Relaxed structures: LaB6

A uniaxial stress strained LaB6 along [001]. Positive strain is tensile. The atoms and the rest of the lattice relaxed, so that the only stress is the imposed one.

LaB6 (Pm-3m), unstable to distortion according to a learned potential, relaxed in PBEsol+D3(BJ) (GPAW):
{"group": "Pm-3m", "cell": {"a": 4.103}, "sites": [["B", "6f", 0.1994, 0.5, 0.5], ["La", "1a", 0, 0, 0]]}

LaB6 (Pm-3m), -1.5% uniaxial strain along [001], relaxed in r2SCAN (VASP):
{"group": "P4/mmm", "cell": {"a": 4.156, "c": 4.09}, "sites": [["B", "2h", 0.5, 0.5, 0.1996], ["B", "4o", 0.1998, 0.5, 0.5], ["La", "1a", 0, 0, 0]]}

LaB6 (Pm-3m), -1.5% uniaxial strain along [001], relaxed in PBEsol (Quantum ESPRESSO):
{"group": "P4/mmm", "cell": {"a": 4.135, "c": 4.069}, "sites": [["B", "2h", 0.5, 0.5, 0.1994], ["B", "4o", 0.1995, 0.5, 0.5], ["La", "1a", 0, 0, 0]]}

LaB6 (Pm-3m), -1.5% uniaxial strain along [001], relaxed in PBEsol+D3(BJ) (GPAW):
{"group": "P4/mmm", "cell": {"a": 4.107, "c": 4.042}, "sites": [["B", "2h", 0.5, 0.5, 0.1992], ["B", "4o", 0.1992, 0.5, 0.5], ["La", "1a", 0, 0, 0]]}

LaB6 (Pm-3m), -1.5% uniaxial strain along [001], relaxed in SCAN (VASP):
{"group": "P4/mmm", "cell": {"a": 4.146, "c": 4.08}, "sites": [["B", "2h", 0.5, 0.5, 0.1995], ["B", "4o", 0.1997, 0.5, 0.5], ["La", "1a", 0, 0, 0]]}

LaB6 (Pm-3m), -1.5% uniaxial strain along [001], relaxed in optB88-vdW (CP2K):
{"group": "P4/mmm", "cell": {"a": 4.164, "c": 4.098}, "sites": [["B", "2h", 0.5, 0.5, 0.1994], ["B", "4o", 0.1996, 0.5, 0.5], ["La", "1a", 0, 0, 0]]}

LaB6 (Pm-3m), -0.75% uniaxial strain along [001], relaxed in r2SCAN (VASP):
{"group": "P4/mmm", "cell": {"a": 4.154, "c": 4.121}, "sites": [["B", "2h", 0.5, 0.5, 0.1998], ["B", "4o", 0.1999, 0.5, 0.5], ["La", "1a", 0, 0, 0]]}

LaB6 (Pm-3m), -0.75% uniaxial strain along [001], relaxed in PBEsol (Quantum ESPRESSO):
{"group": "P4/mmm", "cell": {"a": 4.133, "c": 4.1}, "sites": [["B", "2h", 0.5, 0.5, 0.1995], ["B", "4o", 0.1996, 0.5, 0.5], ["La", "1a", 0, 0, 0]]}

LaB6 (Pm-3m), -0.75% uniaxial strain along [001], relaxed in PBEsol+D3(BJ) (GPAW):
{"group": "P4/mmm", "cell": {"a": 4.105, "c": 4.073}, "sites": [["B", "2h", 0.5, 0.5, 0.1993], ["B", "4o", 0.1993, 0.5, 0.5], ["La", "1a", 0, 0, 0]]}

LaB6 (Pm-3m), -0.75% uniaxial strain along [001], relaxed in SCAN (VASP):
{"group": "P4/mmm", "cell": {"a": 4.144, "c": 4.111}, "sites": [["B", "2h", 0.5, 0.5, 0.1996], ["B", "4o", 0.1997, 0.5, 0.5], ["La", "1a", 0, 0, 0]]}

LaB6 (Pm-3m), -0.75% uniaxial strain along [001], relaxed in optB88-vdW (CP2K):
{"group": "P4/mmm", "cell": {"a": 4.162, "c": 4.129}, "sites": [["B", "2h", 0.5, 0.5, 0.1995], ["B", "4o", 0.1996, 0.5, 0.5], ["La", "1a", 0, 0, 0]]}

LaB6 (Pm-3m), +0.75% uniaxial strain along [001], relaxed in r2SCAN (VASP):
{"group": "P4/mmm", "cell": {"a": 4.151, "c": 4.184}, "sites": [["B", "2h", 0.5, 0.5, 0.2002], ["B", "4o", 0.2, 0.5, 0.5], ["La", "1a", 0, 0, 0]]}

LaB6 (Pm-3m), +0.75% uniaxial strain along [001], relaxed in PBEsol (Quantum ESPRESSO):
{"group": "P4/mmm", "cell": {"a": 4.13, "c": 4.162}, "sites": [["B", "2h", 0.5, 0.5, 0.1998], ["B", "4o", 0.1997, 0.5, 0.5], ["La", "1a", 0, 0, 0]]}

LaB6 (Pm-3m), +0.75% uniaxial strain along [001], relaxed in PBEsol+D3(BJ) (GPAW):
{"group": "P4/mmm", "cell": {"a": 4.102, "c": 4.134}, "sites": [["B", "2h", 0.5, 0.5, 0.1995], ["B", "4o", 0.1994, 0.5, 0.5], ["La", "1a", 0, 0, 0]]}

LaB6 (Pm-3m), +0.75% uniaxial strain along [001], relaxed in SCAN (VASP):
{"group": "P4/mmm", "cell": {"a": 4.141, "c": 4.174}, "sites": [["B", "2h", 0.5, 0.5, 0.2], ["B", "4o", 0.1998, 0.5, 0.5], ["La", "1a", 0, 0, 0]]}

LaB6 (Pm-3m), +0.75% uniaxial strain along [001], relaxed in optB88-vdW (CP2K):
{"group": "P4/mmm", "cell": {"a": 4.159, "c": 4.192}, "sites": [["B", "2h", 0.5, 0.5, 0.1999], ["B", "4o", 0.1997, 0.5, 0.5], ["La", "1a", 0, 0, 0]]}

LaB6 (Pm-3m), +1.5% uniaxial strain along [001], relaxed in r2SCAN (VASP):
{"group": "P4/mmm", "cell": {"a": 4.15, "c": 4.215}, "sites": [["B", "2h", 0.5, 0.5, 0.2005], ["B", "4o", 0.2, 0.5, 0.5], ["La", "1a", 0, 0, 0]]}

LaB6 (Pm-3m), +1.5% uniaxial strain along [001], relaxed in PBEsol (Quantum ESPRESSO):
{"group": "P4/mmm", "cell": {"a": 4.129, "c": 4.193}, "sites": [["B", "2h", 0.5, 0.5, 0.2], ["B", "4o", 0.1997, 0.5, 0.5], ["La", "1a", 0, 0, 0]]}

LaB6 (Pm-3m), +1.5% uniaxial strain along [001], relaxed in PBEsol+D3(BJ) (GPAW):
{"group": "P4/mmm", "cell": {"a": 4.101, "c": 4.165}, "sites": [["B", "2h", 0.5, 0.5, 0.1997], ["B", "4o", 0.1995, 0.5, 0.5], ["La", "1a", 0, 0, 0]]}

LaB6 (Pm-3m), +1.5% uniaxial strain along [001], relaxed in SCAN (VASP):
{"group": "P4/mmm", "cell": {"a": 4.14, "c": 4.205}, "sites": [["B", "2h", 0.5, 0.5, 0.2002], ["B", "4o", 0.1998, 0.5, 0.5], ["La", "1a", 0, 0, 0]]}

LaB6 (Pm-3m), +1.5% uniaxial strain along [001], relaxed in optB88-vdW (CP2K):
{"group": "P4/mmm", "cell": {"a": 4.157, "c": 4.223}, "sites": [["B", "2h", 0.5, 0.5, 0.2001], ["B", "4o", 0.1997, 0.5, 0.5], ["La", "1a", 0, 0, 0]]}

LaB6 (Pm-3m), +1.5% uniaxial strain along [001], other dimensions held, relaxed in r2SCAN (VASP):
{"group": "P4/mmm", "cell": {"a": 4.152, "c": 4.215}, "sites": [["B", "2h", 0.5, 0.5, 0.2005], ["B", "4o", 0.2, 0.5, 0.5], ["La", "1a", 0, 0, 0]]}

LaB6 (Pm-3m), +1.5% uniaxial strain along [001], other dimensions held, relaxed in PBEsol (Quantum ESPRESSO):
{"group": "P4/mmm", "cell": {"a": 4.131, "c": 4.193}, "sites": [["B", "2h", 0.5, 0.5, 0.2], ["B", "4o", 0.1998, 0.5, 0.5], ["La", "1a", 0, 0, 0]]}

LaB6 (Pm-3m), +1.5% uniaxial strain along [001], other dimensions held, relaxed in PBEsol+D3(BJ) (GPAW):
{"group": "P4/mmm", "cell": {"a": 4.103, "c": 4.165}, "sites": [["B", "2h", 0.5, 0.5, 0.1997], ["B", "4o", 0.1995, 0.5, 0.5], ["La", "1a", 0, 0, 0]]}

LaB6 (Pm-3m), +1.5% uniaxial strain along [001], other dimensions held, relaxed in SCAN (VASP):
{"group": "P4/mmm", "cell": {"a": 4.143, "c": 4.205}, "sites": [["B", "2h", 0.5, 0.5, 0.2003], ["B", "4o", 0.1998, 0.5, 0.5], ["La", "1a", 0, 0, 0]]}

LaB6 (Pm-3m), +1.5% uniaxial strain along [001], other dimensions held, relaxed in optB88-vdW (CP2K):
{"group": "P4/mmm", "cell": {"a": 4.16, "c": 4.223}, "sites": [["B", "2h", 0.5, 0.5, 0.2002], ["B", "4o", 0.1998, 0.5, 0.5], ["La", "1a", 0, 0, 0]]}
